Relaxed structures: Cs2RbFeF6

One point defect at a time was put into Cs2RbFeF6: F vacancy; Rb interstitial; Li interstitial. The perfect cell has 30 atoms. Its lattice was held, and the atoms relaxed.

Cs2RbFeF6 (Fm-3m), spin-polarized, relaxed in r2SCAN:
{"group": "Fm-3m", "cell": {"a": 9.224}, "sites": [["Cs", "8c", 0.25, 0.25, 0.25], ["F", "24e", 0, 0, 0.2892], ["Fe", "4b", 0, 0, 0.5], ["Rb", "4a", 0, 0, 0]]}

A neutral F vacancy in Cs2RbFeF6 (Fm-3m), 30-atom cell, spin-polarized, relaxed in r2SCAN:
29
Lattice="0 -4.612 -4.612 0 -4.612 4.612 -13.836 0 -4.612" pbc="T T T"
F -9.509 -4.612 -7.314
F -13.755 -4.612 -6.602
F -9.509 -7.314 -4.612
F -13.755 -6.602 -4.612
Fe -13.769 -4.612 -4.612
F -11.827 -4.612 -4.612
Rb -9.213 -4.612 -4.612
F -6.57 -4.612 -4.612
Fe -4.59 -4.612 -4.612
F -2.62 -4.612 -4.612
F -13.755 -2.622 -4.612
F -9.509 -1.91 -4.612
Rb -13.835 0 -4.612
F -4.614 -4.612 -2.652
F -13.755 -4.612 -2.622
Cs -11.587 -6.918 -2.306
Cs -6.777 -6.918 -2.306
Cs -2.239 -6.918 -2.306
Cs -11.587 -2.306 -2.306
Cs -6.777 -2.306 -2.306
Cs -2.239 -2.306 -2.306
F -9.509 -4.612 -1.91
F -4.614 -7.264 0
Fe -9.135 -4.612 0
F -7.205 -4.612 0
Rb -4.509 -4.612 0
F -1.88 -4.612 0
F -4.614 -1.96 0
F -4.614 -4.612 2.652

A neutral F vacancy in Cs2RbFeF6 (Fm-3m), 30-atom cell, spin-polarized, relaxed in PBEsol:
29
Lattice="0 -4.5923 -4.5923 0 -4.5923 4.5923 -13.7768 0 -4.5923" pbc="T T T"
F -9.5 -4.592 -7.283
F -13.698 -4.592 -6.581
F -9.5 -7.283 -4.592
F -13.698 -6.581 -4.592
Fe -13.71 -4.592 -4.592
F -11.773 -4.592 -4.592
Rb -9.177 -4.592 -4.592
F -6.555 -4.592 -4.592
Fe -4.565 -4.592 -4.592
F -2.589 -4.592 -4.592
F -13.698 -2.603 -4.592
F -9.5 -1.902 -4.592
F -13.698 -4.592 -2.603
F -4.594 -4.592 -2.624
Cs -11.532 -6.888 -2.296
Cs -6.685 -6.888 -2.296
Cs -2.215 -6.888 -2.296
Cs -11.532 -2.296 -2.296
Cs -6.685 -2.296 -2.296
Cs -2.215 -2.296 -2.296
F -9.5 -4.592 -1.902
F -4.594 -7.217 0
Rb -13.77 -4.592 0
Fe -9.115 -4.592 0
F -7.194 -4.592 0
Rb -4.493 -4.592 0
F -1.881 -4.592 0
F -4.594 -1.968 0
F -4.594 -4.592 2.624

A neutral Rb interstitial in Cs2RbFeF6 (Fm-3m), 30-atom cell, spin-polarized, relaxed in r2SCAN:
{"group": "C2/m", "cell": {"a": 9.224, "b": 9.224, "c": 14.584, "beta": 108.43}, "sites": [["Cs", "4h", 0, 0.3217, 0.5], ["Cs", "8j", 0.167, 0.2498, 0.84], ["F", "4g", 0, 0.2885, 0], ["F", "4i", 0.0529, 0, 0.6853], ["F", "4i", 0.0681, 0.5, 0.1396], ["F", "4i", 0.108, 0, 0.1852], ["F", "4i", 0.1135, 0.5, 0.6719], ["F", "4i", 0.2126, 0.5, 0.0013], ["F", "4i", 0.2459, 0.5, 0.5236], ["F", "8j", 0.1718, 0.2113, 0.34], ["Fe", "2b", 0, 0.5, 0], ["Fe", "4i", 0.1688, 0, 0.3249], ["Rb", "2a", 0, 0, 0], ["Rb", "2c", 0, 0, 0.5], ["Rb", "4i", 0.1649, 0.5, 0.322]]}

A neutral Rb interstitial in Cs2RbFeF6 (Fm-3m), 30-atom cell, spin-polarized, relaxed in PBEsol:
{"group": "C2/m", "cell": {"a": 9.185, "b": 9.185, "c": 14.522, "beta": 108.43}, "sites": [["Cs", "4h", 0, 0.3226, 0.5], ["Cs", "8j", 0.1672, 0.2497, 0.8406], ["F", "4g", 0, 0.2868, 0], ["F", "4i", 0.0535, 0, 0.6854], ["F", "4i", 0.069, 0.5, 0.1409], ["F", "4i", 0.1085, 0, 0.1852], ["F", "4i", 0.1124, 0.5, 0.6708], ["F", "4i", 0.2146, 0.5, 0.0009], ["F", "4i", 0.2448, 0.5, 0.5223], ["F", "8j", 0.172, 0.2115, 0.3405], ["Fe", "2b", 0, 0.5, 0], ["Fe", "4i", 0.1687, 0, 0.325], ["Rb", "2a", 0, 0, 0], ["Rb", "2c", 0, 0, 0.5], ["Rb", "4i", 0.1647, 0.5, 0.3218]]}

A neutral Li interstitial in Cs2RbFeF6 (Fm-3m), 30-atom cell, spin-polarized, relaxed in r2SCAN:
31
Lattice="0 -4.612 -4.612 0 -4.612 4.612 -13.836 0 -4.612" pbc="T T T"
F -13.809 -4.707 -6.591
Rb -9.15 -4.422 -4.792
F -13.823 -6.679 -4.642
Fe -13.805 -4.715 -4.619
F -11.84 -4.721 -4.618
F -6.459 -4.721 -4.618
Fe -4.494 -4.715 -4.619
F -2.557 -4.693 -4.623
F -13.784 -2.748 -4.603
Rb -13.765 -0.105 -4.64
F -9.15 -7.024 -3.665
F -13.802 -4.735 -2.659
F -4.497 -4.735 -2.659
F -9.15 -0.543 -2.651
Cs -11.909 -7.079 -2.346
Cs -6.391 -7.079 -2.346
Cs -2.176 -7.019 -2.323
Li -9.15 -5.899 -2.256
Cs -2.288 -2.407 -2.323
Cs -11.573 -2.339 -2.32
Cs -6.726 -2.339 -2.32
F -9.15 -4.139 -2.011
F -9.15 -6.411 -0.589
F -4.515 -7.36 0.009
Rb -4.534 -4.717 -0.028
F -1.906 -4.693 -0.011
F -11.081 -4.358 0.017
F -7.218 -4.358 0.017
F -4.477 -2.067 -0.03
Fe -9.15 -4.431 0.129
F -4.49 -4.707 2.633

A neutral Li interstitial in Cs2RbFeF6 (Fm-3m), 30-atom cell, spin-polarized, relaxed in PBEsol:
31
Lattice="0 -4.5923 -4.5923 0 -4.5923 4.5923 -13.7768 0 -4.5923" pbc="T T T"
F -13.744 -4.684 -6.587
Rb -9.11 -4.397 -4.768
F -13.772 -6.669 -4.635
Fe -13.738 -4.695 -4.607
F -11.769 -4.723 -4.611
F -6.452 -4.723 -4.611
Fe -4.483 -4.695 -4.607
F -2.543 -4.655 -4.609
F -13.692 -2.722 -4.58
Rb -13.713 -0.11 -4.628
F -9.11 -7.003 -3.626
F -13.732 -4.724 -2.638
F -4.489 -4.724 -2.638
F -9.11 -0.558 -2.636
Cs -11.894 -7.053 -2.359
Cs -6.327 -7.053 -2.359
Cs -2.152 -6.993 -2.324
Cs -2.292 -2.401 -2.324
Cs -11.546 -2.336 -2.293
Cs -6.675 -2.336 -2.293
Li -9.11 -5.864 -2.228
F -9.11 -4.098 -1.982
F -9.11 -6.371 -0.557
F -4.529 -7.315 0.012
Rb -4.508 -4.702 -0.035
F -1.901 -4.655 -0.017
F -11.027 -4.316 0.03
F -7.194 -4.316 0.03
F -4.449 -2.077 -0.043
Fe -9.11 -4.41 0.152
F -4.477 -4.684 2.598
